Orthorhombic NiGe2 from first principles

This crystal was derived from PtGe2 (Pnnm) by replacing Pt by Ni.

The DFT code relaxed the cell in r2SCAN, with the DFT code's soft PAW datasets, plane waves to 500 eV, Gaussian smearing of 0.1 eV. A copy was also relaxed with the hybrid HSE06.

Computing times, on virtual CPUs of a shared AMD EPYC server
Method | k-points | One run
r2SCAN | 6×6×12 | 61 s on 1 CPU
r2SCAN+rVV10 | 6×6×12 | 37 s on 1 CPU
HSE06 | 5×5×10 | 40 s on 4 CPUs
HISS | 5×5×10 | 47 s on 4 CPUs
PBEsol+DMFT (w2dynamics) | 12×6×6 | not given
One run is the wall time to compute the 6-atom cell from scratch, at fixed geometry with those k-points, plus any analysis of its bands, orbitals and charges, which differs between methods. DMFT's k-points and times are for primitive cells, which can have fewer atoms, and one run covers its bands and all the iterations of its loop.

The properties listed below are for a state with no moment on Ni. The plasma energy is the unscreened one, from the bands' slopes on the Fermi surface, which was sampled on a fine grid of its own, and not on the k-mesh. It is not the plasmon's energy, which is shifted by transitions between bands. Among metals that have been measured, Drude fits to optical data mostly come within 10% of such values for simple and noble metals. They are up to about 40% lower for transition metals and their compounds, and lower still for strongly correlated ones. The mean over directions is a root mean square. The resistivity is only the part that phonons cause in a perfect, ordered crystal, by the Boltzmann equation with harmonic phonons and no thermal expansion. In tests, half of 74 compounds measured 1.1 to 2 times r2SCAN's value, or 1.2 to 2.1 times PBEsol's, in part from their defects. A quarter measured more, carbides often several times as much, and a few about a third less than was computed. The mean over directions is the inverse of the mean conductivity, and is near a polycrystal's value. HSE06 tends to make a metal's bands too wide and its moments too large, so a GGA is often nearer to measurement.

{"space_group": "Pnnm (No. 58)", "abc_angstrom": [5.68, 5.821, 2.78], "angles": [90, 90, 90], "sites": [["Ge", "4g", 0.1826, 0.3742, 0], ["Ni", "2a", 0, 0, 0]]}

Method | Formation energy (eV/atom) | Volume per atom (Å³) | Resistivity from phonons at 300 K (mean over directions), in μΩ cm | Drude plasma energy (mean over directions), in eV
r2SCAN | −0.067 | 15.32 | 15.7 | 5.55
HSE06 | −0.132 | 15.20 | n/a | n/a

It has no band gap in r2SCAN, and the states at the Fermi level are mainly Ge p and Ni d. It has none in HSE06 or HISS either. The machine-learned potential MACE-MPA-0 has no result, as it relaxes the parent to another structure. Dynamical mean-field theory (PBEsol+DMFT in w2dynamics; U = 8.5 eV and J = 0.93 eV on Ni d) describes the paramagnet at 600 K. Such results depend on U and J. The paramagnet is a Fermi liquid. It has a mass enhancement of 1.1 and no large unscreened d moment.

A sample of this composition has been made, with a cell that fits Cmce (Takizawa et al., 2000).

At 0 K, r2SCAN finds no imaginary vibration in a supercell of 96 atoms.